Relaxed structures: MnCoGe

Films of MnCoGe with (10-10) faces were cut to different thicknesses. Each has the bulk's composition, and bare surfaces. Indices refer to the conventional cell of the ordered crystal (P-62m). The in-plane lattice was held at the bulk's, and all atoms relaxed.

MnCoGe (P-62m), spin-polarized, relaxed in PBEsol:
{"group": "P-62m", "cell": {"a": 6.088, "c": 3.494}, "sites": [["Co", "3g", 0, 0.7508, 0.5], ["Ge", "1a", 0, 0, 0], ["Ge", "2d", "1/3", "2/3", 0.5], ["Mn", "3f", 0, 0.4151, 0]]}

MnCoGe (P-62m), spin-polarized, relaxed in r2SCAN (doubtful: it relaxed to a cell whose proportions differ from the given one's by over 8%):
{"group": "P-62m", "cell": {"a": 6.485, "c": 3.247}, "sites": [["Co", "3g", 0, 0.7393, 0.5], ["Ge", "1a", 0, 0, 0], ["Ge", "2d", "1/3", "2/3", 0.5], ["Mn", "3f", 0, 0.3997, 0]]}

The (10-10) surface of MnCoGe (P-62m), 5.3 Å film, spin-polarized, relaxed in PBEsol:
9
Lattice="6.0893 0 0 0 3.4935 0 0 0 17.3738" pbc="T T F"
Mn 4.375 0 6.757
Ge 0.046 1.747 6.806
Co 2.277 1.747 7.369
Mn 0.447 0 8.687
Ge 2.913 0 8.687
Co 4.555 1.747 8.687
Co 2.277 1.747 10.005
Mn 4.375 0 10.617
Ge 0.046 1.747 10.568

The (10-10) surface of MnCoGe (P-62m), 5.3 Å film, spin-polarized, relaxed in r2SCAN:
9
Lattice="6.4848 0 0 0 3.2463 0 0 0 17.3738" pbc="T T F"
Mn 4.574 0 6.62
Ge 0.073 1.623 6.598
Co 2.376 1.623 7.221
Mn 0.584 0 8.687
Ge 3.135 0 8.687
Co 4.932 1.623 8.687
Co 2.376 1.623 10.153
Mn 4.574 0 10.754
Ge 0.073 1.623 10.775

The (10-10) surface of MnCoGe (P-62m), 10.5 Å film, spin-polarized, relaxed in PBEsol:
18
Lattice="6.0893 0 0 0 3.4935 0 0 0 22.6261" pbc="T T F"
Mn 4.369 0 6.735
Ge 0.051 1.747 6.729
Co 2.257 1.747 7.426
Mn 0.494 0 8.565
Co 4.562 1.747 8.62
Ge 2.997 0 8.749
Co 2.289 1.747 10.046
Ge 6.083 1.747 10.372
Mn 4.301 0 10.893
Mn 1.256 0 11.734
Ge 3.039 1.747 12.254
Co 5.333 1.747 12.58
Ge 6.042 0 13.878
Co 1.517 1.747 14.006
Mn 3.538 0 14.061
Co 5.301 1.747 15.2
Mn 1.324 0 15.891
Ge 3.096 1.747 15.897

The (10-10) surface of MnCoGe (P-62m), 10.5 Å film, spin-polarized, relaxed in r2SCAN:
18
Lattice="6.4848 0 0 0 3.2463 0 0 0 22.6261" pbc="T T F"
Mn 4.578 0 6.434
Ge 0.074 1.623 6.359
Co 2.365 1.623 7.09
Mn 0.605 0 8.405
Ge 3.182 0 8.54
Co 4.931 1.623 8.482
Co 2.405 1.623 10.031
Ge 0.02 1.623 10.343
Mn 4.539 0 10.733
Mn 1.296 0 11.893
Ge 3.262 1.623 12.283
Co 5.647 1.623 12.595
Ge 6.424 0 14.086
Co 1.688 1.623 14.144
Mn 3.847 0 14.221
Co 5.608 1.623 15.536
Mn 1.335 0 16.192
Ge 3.316 1.623 16.267

The (10-10) surface of MnCoGe (P-62m), 15.8 Å film, spin-polarized, relaxed in PBEsol:
27
Lattice="6.0893 0 0 0 3.4935 0 0 0 27.8784" pbc="T T F"
Mn 4.375 0 6.727
Ge 0.054 1.747 6.732
Co 2.265 1.747 7.405
Mn 0.494 0 8.576
Co 4.564 1.747 8.622
Ge 2.999 0 8.733
Co 2.276 1.747 10.014
Ge 6.08 1.747 10.389
Mn 4.314 0 10.872
Mn 1.248 0 11.745
Ge 3.044 1.747 12.195
Co 5.334 1.747 12.615
Mn 3.56 0 13.939
Ge 6.083 0 13.939
Co 1.512 1.747 13.939
Co 5.334 1.747 15.263
Ge 3.044 1.747 15.683
Mn 1.248 0 16.134
Mn 4.314 0 17.006
Ge 6.08 1.747 17.49
Co 2.276 1.747 17.864
Ge 2.999 0 19.145
Mn 0.494 0 19.302
Co 4.564 1.747 19.257
Co 2.265 1.747 20.474
Ge 0.054 1.747 21.146
Mn 4.375 0 21.151

The (10-10) surface of MnCoGe (P-62m), 15.8 Å film, spin-polarized, relaxed in r2SCAN:
27
Lattice="6.4848 0 0 0 3.2463 0 0 0 27.8784" pbc="T T F"
Mn 4.574 0 6.25
Ge 0.066 1.623 6.17
Co 2.36 1.623 6.912
Mn 0.601 0 8.218
Co 4.928 1.623 8.31
Ge 3.182 0 8.356
Co 2.402 1.623 9.844
Ge 0.02 1.623 10.164
Mn 4.554 0 10.555
Mn 1.285 0 11.706
Ge 3.252 1.623 12.071
Co 5.649 1.623 12.466
Mn 3.896 0 13.939
Ge 6.479 0 13.939
Co 1.692 1.623 13.939
Co 5.649 1.623 15.412
Ge 3.252 1.623 15.807
Mn 1.285 0 16.173
Mn 4.554 0 17.324
Ge 0.02 1.623 17.714
Co 2.402 1.623 18.034
Ge 3.182 0 19.522
Co 4.928 1.623 19.568
Mn 0.601 0 19.661
Co 2.36 1.623 20.967
Mn 4.574 0 21.628
Ge 0.066 1.623 21.708

The (10-10) surface of MnCoGe (P-62m), 21.0 Å film, spin-polarized, relaxed in PBEsol:
36
Lattice="6.0893 0 0 0 3.4935 0 0 0 33.1306" pbc="T T F"
Mn 4.374 0 6.713
Ge 0.055 1.747 6.715
Co 2.265 1.747 7.394
Mn 0.497 0 8.557
Co 4.566 1.747 8.608
Ge 3.002 0 8.723
Co 2.281 1.747 10.006
Ge 6.083 1.747 10.372
Mn 4.315 0 10.863
Mn 1.25 0 11.73
Ge 3.044 1.747 12.192
Co 5.338 1.747 12.597
Mn 3.558 0 13.945
Ge 6.084 0 13.923
Co 1.513 1.747 13.939
Co 5.323 1.747 15.235
Ge 3.041 1.747 15.696
Mn 1.26 0 16.113
Mn 4.304 0 17.018
Ge 6.085 1.747 17.435
Co 2.279 1.747 17.896
Mn 0.513 0 19.186
Ge 3.04 0 19.208
Co 4.558 1.747 19.192
Co 2.293 1.747 20.534
Ge 0 1.747 20.939
Mn 4.295 0 21.4
Mn 1.27 0 22.267
Ge 3.038 1.747 22.759
Co 5.326 1.747 23.125
Ge 6.047 0 24.408
Co 1.521 1.747 24.523
Mn 3.541 0 24.573
Co 5.31 1.747 25.736
Mn 1.329 0 26.418
Ge 3.099 1.747 26.416
